Relaxed structures: TiMoN2

Films of TiMoN2 with (11-20) faces were cut to different thicknesses. Each has the bulk's composition, and bare surfaces. The in-plane lattice was held at the bulk's, and all atoms relaxed.

TiMoN2 (P-6m2), relaxed in PBEsol (VASP):
{"group": "P-6m2", "cell": {"a": 3.495, "c": 4.218}, "sites": [["Mo", "1c", "1/3", "2/3", 0], ["N", "1a", 0, 0, 0], ["N", "1d", "1/3", "2/3", 0.5], ["Ti", "1b", 0, 0, 0.5]]}

TiMoN2 (P-6m2), relaxed in RPBE (SIESTA):
{"group": "P-6m2", "cell": {"a": 3.547, "c": 4.306}, "sites": [["Mo", "1c", "1/3", "2/3", 0], ["N", "1a", 0, 0, 0], ["N", "1d", "1/3", "2/3", 0.5], ["Ti", "1b", 0, 0, 0.5]]}

The (11-20) surface of TiMoN2 (P-6m2), 3.5 Å film, relaxed in PBEsol (VASP):
8
Lattice="4.2177 0 0 0 6.0534 0 0 0 14.747" pbc="T T F"
N 2.351 1.011 6.204
Ti 0.243 0.9 6.452
N 0.243 5.045 6.7
Mo 2.351 5.151 6.885
Mo 2.351 2.124 7.862
N 0.243 2.018 8.047
Ti 0.243 3.927 8.295
N 2.351 4.038 8.543

The (11-20) surface of TiMoN2 (P-6m2), 3.5 Å film, relaxed in RPBE (SIESTA):
8
Lattice="4.3052 0 0 0 6.1434 0 0 0 14.747" pbc="T T F"
N 2.4 1.03 6.184
Ti 0.248 0.914 6.448
N 0.248 5.12 6.687
Mo 2.4 5.223 6.874
Mo 2.4 2.152 7.873
N 0.248 2.048 8.06
Ti 0.248 3.986 8.299
N 2.4 4.101 8.563

The (11-20) surface of TiMoN2 (P-6m2), 5.2 Å film, relaxed in PBEsol (VASP):
12
Lattice="4.2177 0 0 0 6.0534 0 0 0 16.4941" pbc="T T F"
N 2.351 1.092 6.367
Ti 0.243 0.975 6.516
N 0.243 5.082 6.571
Mo 2.351 5.185 6.724
N 0.243 1.813 8.247
Mo 2.351 1.939 8.247
Ti 0.243 3.944 8.247
N 2.351 3.958 8.247
Mo 2.351 5.185 9.77
N 0.243 5.082 9.923
Ti 0.243 0.975 9.978
N 2.351 1.092 10.127

The (11-20) surface of TiMoN2 (P-6m2), 5.2 Å film, relaxed in RPBE (SIESTA):
12
Lattice="4.3052 0 0 0 6.1434 0 0 0 16.4941" pbc="T T F"
N 2.4 1.112 6.34
Ti 0.248 0.976 6.506
N 0.248 5.149 6.536
Mo 2.4 5.265 6.705
N 0.248 1.845 8.247
Mo 2.4 1.972 8.247
Ti 0.248 4.024 8.247
N 2.4 4.015 8.247
Mo 2.4 5.265 9.789
Ti 0.248 0.976 9.988
N 0.248 5.149 9.958
N 2.4 1.112 10.154

The (11-20) surface of TiMoN2 (P-6m2), 7.0 Å film, relaxed in PBEsol (VASP):
16
Lattice="4.2177 0 0 0 6.0534 0 0 0 18.2411" pbc="T T F"
N 2.351 1.123 6.305
Ti 0.243 0.995 6.531
N 0.243 5.115 6.613
Mo 2.351 5.231 6.783
Mo 2.351 1.925 8.168
Ti 0.243 3.955 8.24
N 0.243 1.915 8.27
N 2.351 3.954 8.314
N 2.351 0.927 9.927
Ti 0.243 0.928 10.001
N 0.243 4.942 9.971
Mo 2.351 4.952 10.073
Mo 2.351 2.204 11.459
N 0.243 2.088 11.629
Ti 0.243 4.022 11.71
N 2.351 4.149 11.936

The (11-20) surface of TiMoN2 (P-6m2), 7.0 Å film, relaxed in RPBE (SIESTA):
16
Lattice="4.3052 0 0 0 6.1434 0 0 0 18.2411" pbc="T T F"
N 2.4 1.139 6.259
Ti 0.248 0.998 6.501
N 0.248 5.182 6.575
Mo 2.4 5.309 6.743
Mo 2.4 1.942 8.155
N 0.248 1.961 8.248
Ti 0.248 4.033 8.238
N 2.4 4.009 8.296
N 2.4 0.937 9.945
Ti 0.248 0.961 10.003
N 0.248 5.033 9.993
Mo 2.4 5.014 10.086
Mo 2.4 2.237 11.498
N 0.248 2.111 11.666
Ti 0.248 4.07 11.74
N 2.4 4.211 11.982
